Relaxed structures: TiPtGe

Films of TiPtGe with (110) faces were cut to different thicknesses. Each has the bulk's composition, and bare surfaces. Indices refer to the conventional cell of the ordered crystal (F-43m). The in-plane lattice was held at the bulk's, and all atoms relaxed.

The (110) surface of TiPtGe (F-43m), 12.5 Å film, relaxed in PBEsol (Quantum ESPRESSO):
18
Lattice="5.9184 0 0 0 4.1849 0 0 0 23.4554" pbc="T T F"
Ti 2.935 2.092 6.531
Ge 5.877 2.092 6.482
Pt 4.4 0 6.614
Ti 0.027 0 8.568
Ge 2.949 0 8.615
Pt 1.517 2.092 8.595
Pt 4.453 0 10.683
Ge 0.013 2.092 10.679
Ti 2.983 2.092 10.687
Ti 0.024 0 12.768
Ge 2.972 0 12.777
Pt 1.494 2.092 12.772
Ge 5.909 2.092 14.84
Pt 4.476 0 14.861
Ti 2.986 2.092 14.887
Pt 1.441 2.092 16.841
Ti 5.894 0 16.924
Ge 2.917 0 16.974
